Relaxed structures: BiSbSeTe2

In BiSbSeTe2, every Bi atom was replaced by Sc or As. Each began in the structure of BiSbSeTe2, and the atoms and the lattice relaxed within its symmetry.

BiSbSeTe2 (R3m), relaxed in r2SCAN+D3(BJ) (our DFT code):
{"group": "R3m", "cell": {"a": 4.253, "c": 60.827}, "sites": [["Bi", "3a", 0, 0, 0.3014], ["Bi", "3a", 0, 0, 0.8012], ["Sb", "3a", 0, 0, 0.1943], ["Sb", "3a", 0, 0, 0.702], ["Se", "3a", 0, 0, 0.1098], ["Se", "3a", 0, 0, 0.4983], ["Te", "3a", 0, 0, 0.0023], ["Te", "3a", 0, 0, 0.3964], ["Te", "3a", 0, 0, 0.6053], ["Te", "3a", 0, 0, 0.889]]}

BiSbSeTe2 (R3m), relaxed in rVV10 (our DFT code):
{"group": "R3m", "cell": {"a": 4.354, "c": 60.262}, "sites": [["Bi", "3a", 0, 0, 0.3006], ["Bi", "3a", 0, 0, 0.8004], ["Sb", "3a", 0, 0, 0.1951], ["Sb", "3a", 0, 0, 0.7031], ["Se", "3a", 0, 0, 0.1081], ["Se", "3a", 0, 0, 0.498], ["Te", "3a", 0, 0, 0.0022], ["Te", "3a", 0, 0, 0.3982], ["Te", "3a", 0, 0, 0.6038], ["Te", "3a", 0, 0, 0.8904]]}

BiSbSeTe2 (R3m), relaxed in SCAN+rVV10 (VASP):
{"group": "R3m", "cell": {"a": 4.258, "c": 60.112}, "sites": [["Bi", "3a", 0, 0, 0.199], ["Bi", "3a", 0, 0, 0.699], ["Sb", "3a", 0, 0, 0.298], ["Sb", "3a", 0, 0, 0.8052], ["Se", "3a", 0, 0, 0.5015], ["Se", "3a", 0, 0, 0.891], ["Te", "3a", 0, 0, 0.1099], ["Te", "3a", 0, 0, 0.3956], ["Te", "3a", 0, 0, 0.6029], ["Te", "3a", 0, 0, 0.9979]]}

ScSbSeTe2 (R3m), relaxed in r2SCAN+D3(BJ) (our DFT code) (doubtful: two programs disagree under rVV10):
{"group": "R3m", "cell": {"a": 4.099, "c": 59.595}, "sites": [["Sb", "3a", 0, 0, 0.2983], ["Sb", "3a", 0, 0, 0.8052], ["Sc", "3a", 0, 0, 0.199], ["Sc", "3a", 0, 0, 0.6988], ["Se", "3a", 0, 0, 0.5056], ["Se", "3a", 0, 0, 0.8869], ["Te", "3a", 0, 0, 0.0017], ["Te", "3a", 0, 0, 0.1096], ["Te", "3a", 0, 0, 0.392], ["Te", "3a", 0, 0, 0.6029]]}

ScSbSeTe2 (R3m), relaxed in rVV10 (our DFT code) (doubtful: two programs disagree under rVV10):
{"group": "R3m", "cell": {"a": 4.169, "c": 59.871}, "sites": [["Sb", "3a", 0, 0, 0.2976], ["Sb", "3a", 0, 0, 0.8047], ["Sc", "3a", 0, 0, 0.1995], ["Sc", "3a", 0, 0, 0.6992], ["Se", "3a", 0, 0, 0.5062], ["Se", "3a", 0, 0, 0.8876], ["Te", "3a", 0, 0, 0.0023], ["Te", "3a", 0, 0, 0.1087], ["Te", "3a", 0, 0, 0.3925], ["Te", "3a", 0, 0, 0.6017]]}

ScSbSeTe2 (R3m), relaxed in SCAN+rVV10 (VASP):
{"group": "R3m", "cell": {"a": 4.107, "c": 59.587}, "sites": [["Sb", "3a", 0, 0, 0.195], ["Sb", "3a", 0, 0, 0.7016], ["Sc", "3a", 0, 0, 0.301], ["Sc", "3a", 0, 0, 0.8009], ["Se", "3a", 0, 0, 0.113], ["Se", "3a", 0, 0, 0.4944], ["Te", "3a", 0, 0, 0.3973], ["Te", "3a", 0, 0, 0.6078], ["Te", "3a", 0, 0, 0.8907], ["Te", "3a", 0, 0, 0.9983]]}

AsSbSeTe2 (R3m), relaxed in r2SCAN+D3(BJ) (our DFT code):
{"group": "R3m", "cell": {"a": 4.075, "c": 59.192}, "sites": [["As", "3a", 0, 0, 0.3016], ["As", "3a", 0, 0, 0.8013], ["Sb", "3a", 0, 0, 0.193], ["Sb", "3a", 0, 0, 0.7008], ["Se", "3a", 0, 0, 0.1126], ["Se", "3a", 0, 0, 0.4955], ["Te", "3a", 0, 0, 0.3976], ["Te", "3a", 0, 0, 0.6086], ["Te", "3a", 0, 0, 0.89], ["Te", "3a", 0, 0, 0.9991]]}

AsSbSeTe2 (R3m), relaxed in rVV10 (our DFT code):
{"group": "R3m", "cell": {"a": 4.185, "c": 58.886}, "sites": [["As", "3a", 0, 0, 0.1997], ["As", "3a", 0, 0, 0.6993], ["Sb", "3a", 0, 0, 0.298], ["Sb", "3a", 0, 0, 0.8062], ["Se", "3a", 0, 0, 0.5047], ["Se", "3a", 0, 0, 0.889], ["Te", "3a", 0, 0, 0.0008], ["Te", "3a", 0, 0, 0.1087], ["Te", "3a", 0, 0, 0.3928], ["Te", "3a", 0, 0, 0.6007]]}

AsSbSeTe2 (R3m), relaxed in SCAN+rVV10 (VASP):
{"group": "R3m", "cell": {"a": 4.076, "c": 58.796}, "sites": [["As", "3a", 0, 0, 0.3016], ["As", "3a", 0, 0, 0.8012], ["Sb", "3a", 0, 0, 0.1933], ["Sb", "3a", 0, 0, 0.7007], ["Se", "3a", 0, 0, 0.1122], ["Se", "3a", 0, 0, 0.4952], ["Te", "3a", 0, 0, 0.398], ["Te", "3a", 0, 0, 0.6085], ["Te", "3a", 0, 0, 0.8907], ["Te", "3a", 0, 0, 0.9987]]}
